Relaxed structures: FeSi2

In FeSi2, every Fe atom was replaced by Mn, Mo, Ru or Os. Each began in the structure of FeSi2, and the atoms and the lattice relaxed within its symmetry.

MnSi2 (P4/mmm), spin-polarized, relaxed in r2SCAN (our DFT code):
{"group": "P4/mmm", "cell": {"a": 2.739, "c": 5.119}, "sites": [["Mn", "1a", 0, 0, 0], ["Si", "2h", 0.5, 0.5, 0.27]]}

MnSi2 (P4/mmm), spin-polarized, relaxed in PBEsol (our DFT code):
{"group": "P4/mmm", "cell": {"a": 2.729, "c": 5.096}, "sites": [["Mn", "1a", 0, 0, 0], ["Si", "2h", 0.5, 0.5, 0.2694]]}

MnSi2 (P4/mmm), spin-polarized, relaxed in LDA (VASP):
{"group": "P4/mmm", "cell": {"a": 2.723, "c": 5.059}, "sites": [["Mn", "1a", 0, 0, 0], ["Si", "2h", 0.5, 0.5, 0.2681]]}

MnSi2 (P4/mmm), spin-polarized, relaxed in HSE06 (our DFT code):
{"group": "P4/mmm", "cell": {"a": 2.722, "c": 5.146}, "sites": [["Mn", "1a", 0, 0, 0], ["Si", "2h", 0.5, 0.5, 0.2717]]}

MoSi2 (P4/mmm), relaxed in r2SCAN (our DFT code):
{"group": "P4/mmm", "cell": {"a": 3.021, "c": 5.194}, "sites": [["Mo", "1a", 0, 0, 0], ["Si", "2h", 0.5, 0.5, 0.2731]]}

MoSi2 (P4/mmm), relaxed in LDA (VASP):
{"group": "P4/mmm", "cell": {"a": 3.006, "c": 5.136}, "sites": [["Mo", "1a", 0, 0, 0], ["Si", "2h", 0.5, 0.5, 0.2718]]}

MoSi2 (P4/mmm), relaxed in HSE06 (our DFT code):
{"group": "P4/mmm", "cell": {"a": 2.983, "c": 5.249}, "sites": [["Mo", "1a", 0, 0, 0], ["Si", "2h", 0.5, 0.5, 0.2758]]}

RuSi2 (P4/mmm), relaxed in HSE06 (our DFT code):
{"group": "P4/mmm", "cell": {"a": 2.84, "c": 5.232}, "sites": [["Ru", "1a", 0, 0, 0], ["Si", "2h", 0.5, 0.5, 0.2786]]}

OsSi2 (P4/mmm), relaxed in PBEsol (our DFT code):
{"group": "P4/mmm", "cell": {"a": 2.882, "c": 5.242}, "sites": [["Os", "1a", 0, 0, 0], ["Si", "2h", 0.5, 0.5, 0.279]]}

OsSi2 (P4/mmm), relaxed in LDA (VASP):
{"group": "P4/mmm", "cell": {"a": 2.88, "c": 5.229}, "sites": [["Os", "1a", 0, 0, 0], ["Si", "2h", 0.5, 0.5, 0.2792]]}

OsSi2 (P4/mmm), relaxed in HSE06 (our DFT code):
{"group": "P4/mmm", "cell": {"a": 2.88, "c": 5.235}, "sites": [["Os", "1a", 0, 0, 0], ["Si", "2h", 0.5, 0.5, 0.2782]]}

MoSi2 (P4/mmm), held on the lattice of FeSi2, relaxed in r2SCAN (our DFT code):
{"group": "P4/mmm", "cell": {"a": 2.68, "c": 5.107}, "sites": [["Mo", "1a", 0, 0, 0], ["Si", "2h", 0.5, 0.5, 0.292]]}

MoSi2 (P4/mmm), held on the lattice of FeSi2, relaxed in LDA (VASP):
{"group": "P4/mmm", "cell": {"a": 2.667, "c": 5.08}, "sites": [["Mo", "1a", 0, 0, 0], ["Si", "2h", 0.5, 0.5, 0.2921]]}

MoSi2 (P4/mmm), held on the lattice of FeSi2, relaxed in HSE06 (our DFT code):
{"group": "P4/mmm", "cell": {"a": 2.654, "c": 5.112}, "sites": [["Mo", "1a", 0, 0, 0], ["Si", "2h", 0.5, 0.5, 0.2932]]}
